CaRuO4F (C2/m)

The starting structure is a calculated one from the Alexandria database (agm005046974).

Method
PBEsol: plane-wave DFT, gave the structure
SevenNet-l3i5: machine-learned potential, relaxed for itself

Computing times, on virtual CPUs of a shared AMD EPYC server
Method | k-points | One run
PBEsol | 5×5×4 | 95 s on 1 CPU
HSE06 | 5×5×4 | 2.3 min on 8 CPUs
HISS | 5×5×4 | 3.2 min on 8 CPUs
SevenNet-l3i5 | n/a | 1 s on 1 CPU
PBEsol+DMFT (w2dynamics) | 6×6×6 | not given
One run is the wall time to compute the 14-atom cell from scratch, at fixed geometry with those k-points, plus any analysis of its bands, orbitals and charges, which differs between methods. DMFT's k-points and times are for primitive cells, which can have fewer atoms, and one run covers its bands and all the iterations of its loop.

PBEsol often misses the gap of magnetic compounds like this one. The density of states is a broadened average over interpolated bands, and can be 20% or more from the value at the Fermi level itself. Bulk CaRuO4F was computed with parallel spins. At its relaxed geometry under PBEsol, the lower of two antiparallel starts ends within 15 meV per magnetic atom, so the true order is left open.

Properties
Property | Method and value
Formation energy (eV/atom) | PBEsol gives −1.722, SevenNet-l3i5 gives −1.702
Spin moment per atom (μB) | PBEsol gives 0.14
Volume per atom (Å³) | PBEsol gives 17.00, SevenNet-l3i5 gives 18.66
Density of states within 0.4 eV of E_F (states/eV per atom) | PBEsol gives 0.49
Highest phonon at Γ (cm⁻¹) | PBEsol gives 924, SevenNet-l3i5 gives 869

It has no band gap in PBEsol, and the states at the Fermi level are mainly O p and Ru d. r2SCAN in a DFT program has no result, as its relaxation didn't settle in 14 steps. Dynamical mean-field theory (PBEsol+DMFT in w2dynamics; U = 4.8 eV and J = 0.62 eV on Ru d; a static U of 12 eV on F p and 8 eV on O p) describes the paramagnet at 600 K. Such results depend on U and J, and some true Mott insulators stay metals. The paramagnet is a metal whose quasiparticles are damped, so its mass enhancement is rough. It has a mass enhancement of 1.3 and no large unscreened d moment.

Stability
At 0 K, PBEsol finds a vibration that is very soft or unstable.

Structure
data_CaRuO4F
_symmetry_space_group_name_H-M 'C2/m'
_symmetry_Int_Tables_number 12
_cell_length_a 9.465
_cell_length_b 7.51
_cell_length_c 7.012
_cell_angle_alpha 90
_cell_angle_beta 107.26
_cell_angle_gamma 90
loop_
_atom_site_label
_atom_site_fract_x
_atom_site_fract_y
_atom_site_fract_z
O1 0.2787 0 0.4773
O2 0.4557 0 0.211
O3 0.2003 0.316 0.16
F1 0.0204 0 0.8208
Ca1 0.1853 0 0.1082
Ru1 0.6454 0 0.269